Relaxed structures: Si2C

Hydrostatic pressure was applied to Si2C. The atoms and the lattice relaxed at each pressure.

Si2C (P3m1), unstable to distortion according to a learned potential, relaxed in PBEsol (GPAW):
{"group": "P3m1", "cell": {"a": 3.058, "c": 18.685}, "sites": [["C", "1b", "1/3", "2/3", 0.1247], ["C", "1b", "1/3", "2/3", 0.3219], ["C", "1b", "1/3", "2/3", 0.8537], ["C", "1c", "2/3", "1/3", 0.989], ["Si", "1b", "1/3", "2/3", 0.0232], ["Si", "1b", "1/3", "2/3", 0.4236], ["Si", "1b", "1/3", "2/3", 0.752], ["Si", "1c", "2/3", "1/3", 0.1593], ["Si", "1c", "2/3", "1/3", 0.2875], ["Si", "1c", "2/3", "1/3", 0.5191], ["Si", "1c", "2/3", "1/3", 0.6587], ["Si", "1c", "2/3", "1/3", 0.8875]]}

Si2C (P3m1), at 2 GPa, relaxed in PBEsol (GPAW):
{"group": "P3m1", "cell": {"a": 3.042, "c": 18.611}, "sites": [["C", "1b", "1/3", "2/3", 0.1248], ["C", "1b", "1/3", "2/3", 0.3223], ["C", "1b", "1/3", "2/3", 0.8533], ["C", "1c", "2/3", "1/3", 0.9888], ["Si", "1b", "1/3", "2/3", 0.0232], ["Si", "1b", "1/3", "2/3", 0.424], ["Si", "1b", "1/3", "2/3", 0.7517], ["Si", "1c", "2/3", "1/3", 0.1596], ["Si", "1c", "2/3", "1/3", 0.2877], ["Si", "1c", "2/3", "1/3", 0.5197], ["Si", "1c", "2/3", "1/3", 0.6576], ["Si", "1c", "2/3", "1/3", 0.8873]]}

Si2C (P3m1), at 4 GPa, relaxed in PBEsol (GPAW):
{"group": "P3m1", "cell": {"a": 3.024, "c": 18.558}, "sites": [["C", "1b", "1/3", "2/3", 0.1253], ["C", "1b", "1/3", "2/3", 0.3229], ["C", "1b", "1/3", "2/3", 0.8535], ["C", "1c", "2/3", "1/3", 0.9892], ["Si", "1b", "1/3", "2/3", 0.0237], ["Si", "1b", "1/3", "2/3", 0.4245], ["Si", "1b", "1/3", "2/3", 0.7519], ["Si", "1c", "2/3", "1/3", 0.1602], ["Si", "1c", "2/3", "1/3", 0.2881], ["Si", "1c", "2/3", "1/3", 0.519], ["Si", "1c", "2/3", "1/3", 0.654], ["Si", "1c", "2/3", "1/3", 0.8877]]}

Si2C (P3m1), at 6 GPa, relaxed in PBEsol (GPAW):
{"group": "P3m1", "cell": {"a": 3.011, "c": 18.494}, "sites": [["C", "1b", "1/3", "2/3", 0.1251], ["C", "1b", "1/3", "2/3", 0.323], ["C", "1b", "1/3", "2/3", 0.853], ["C", "1c", "2/3", "1/3", 0.9888], ["Si", "1b", "1/3", "2/3", 0.0235], ["Si", "1b", "1/3", "2/3", 0.4246], ["Si", "1b", "1/3", "2/3", 0.7514], ["Si", "1c", "2/3", "1/3", 0.1602], ["Si", "1c", "2/3", "1/3", 0.288], ["Si", "1c", "2/3", "1/3", 0.5205], ["Si", "1c", "2/3", "1/3", 0.6545], ["Si", "1c", "2/3", "1/3", 0.8873]]}
